Relaxed structures: In2AlAsSb2

In In2AlAsSb2, every As atom was replaced by N or P. Each began in the structure of In2AlAsSb2, and the atoms and the lattice relaxed within its symmetry.

In2AlAsSb2 (Imm2), relaxed in PBEsol (VASP):
{"group": "Imm2", "cell": {"a": 4.403, "b": 4.434, "c": 18.711}, "sites": [["Al", "2b", 0, 0.5, 0.6744], ["As", "2a", 0, 0, 0.2421], ["In", "2b", 0, 0.5, 0.0033], ["In", "2b", 0, 0.5, 0.322], ["Sb", "2a", 0, 0, 0.595], ["Sb", "2a", 0, 0, 0.9133]]}

In2AlPSb2 (Imm2), held on the lattice of In2AlAsSb2, relaxed in PBEsol (VASP):
{"group": "Imm2", "cell": {"a": 4.407, "b": 4.44, "c": 18.674}, "sites": [["Al", "2b", 0, 0.5, 0.678], ["In", "2b", 0, 0.5, 0.0034], ["In", "2b", 0, 0.5, 0.3183], ["P", "2a", 0, 0, 0.2419], ["Sb", "2a", 0, 0, 0.5969], ["Sb", "2a", 0, 0, 0.9115]]}
